Relaxed structures: CoSbS3

Sheets with different numbers of (001) layers were taken from layered CoSbS3, stacked as in the bulk. Indices refer to the conventional cell of the ordered crystal (C2/m). Each sheet stands free in vacuum, and its atoms and in-plane lattice relaxed.

A sheet of CoSbS3 (C2/m), 1 layer, unstable to distortion according to a learned potential, relaxed in r2SCAN+rVV10 (VASP):
10
Lattice="6.1135 -0.0127 0 -3.0458 5.3007 0 0 0 15.9169" pbc="T T F"
Sb 2.549 4.394 6.491
S 0.752 1.296 6.649
S 3.811 2.198 6.649
S 0.016 4.399 6.649
Co 2.542 0.864 7.958
Co -0.512 2.635 7.958
S 4.333 1.289 9.268
S 1.278 2.203 9.268
S -1.032 4.401 9.268
Sb 2.549 4.394 9.426

A sheet of CoSbS3 (C2/m), 1 layer, unstable to distortion according to a learned potential, relaxed in rev-vdW-DF2 (VASP):
10
Lattice="6.1327 -0.0126 0 -3.0552 5.3174 0 0 0 15.9169" pbc="T T F"
Sb 2.557 4.408 6.487
S 0.769 1.325 6.647
S 3.837 2.18 6.647
S -0.012 4.413 6.647
Co 2.55 0.867 7.958
Co -0.513 2.644 7.958
S 4.332 1.318 9.27
S 1.268 2.185 9.27
S -1.006 4.415 9.27
Sb 2.557 4.408 9.43

A sheet of CoSbS3 (C2/m), 2 layers, relaxed in r2SCAN+rVV10 (VASP):
20
Lattice="6.1144 -0.005 0 -3.0395 5.3054 0 0 0 21.962" pbc="T T F"
Sb 2.531 4.363 6.401
S 0.738 1.272 6.605
S 3.795 2.146 6.606
S -0.021 4.36 6.606
Co 2.521 0.824 7.921
Co -0.536 2.598 7.921
S 4.32 1.243 9.239
S 1.265 2.18 9.218
S -1.065 4.368 9.239
Sb 2.537 4.373 9.303
S 2.788 0.466 12.723
Sb 1.532 2.642 12.659
S -0.98 2.652 12.723
S 2.805 4.835 12.744
Co 4.588 0.885 14.041
Co -1.509 4.422 14.041
S 0.256 0.442 15.357
S 4.091 2.655 15.356
S 0.274 4.869 15.356
Sb 1.539 2.652 15.561

A sheet of CoSbS3 (C2/m), 2 layers, relaxed in rev-vdW-DF2 (VASP):
20
Lattice="6.1342 -0.0067 0 -3.0509 5.3217 0 0 0 21.962" pbc="T T F"
Sb 2.542 4.382 6.462
S 0.754 1.3 6.631
S 3.82 2.145 6.63
S -0.035 4.381 6.63
Co 2.536 0.834 7.947
Co -0.535 2.616 7.947
S 1.253 2.159 9.24
S 4.315 1.296 9.269
S -1.017 4.389 9.269
Sb 2.554 4.402 9.391
Sb 1.527 2.632 12.571
S 2.816 0.416 12.693
S -1.037 2.651 12.693
S 2.828 4.875 12.722
Co 4.595 0.878 14.015
Co -1.518 4.425 14.015
S 0.243 0.419 15.331
S 4.115 2.653 15.332
S 0.26 4.889 15.332
Sb 1.538 2.652 15.5
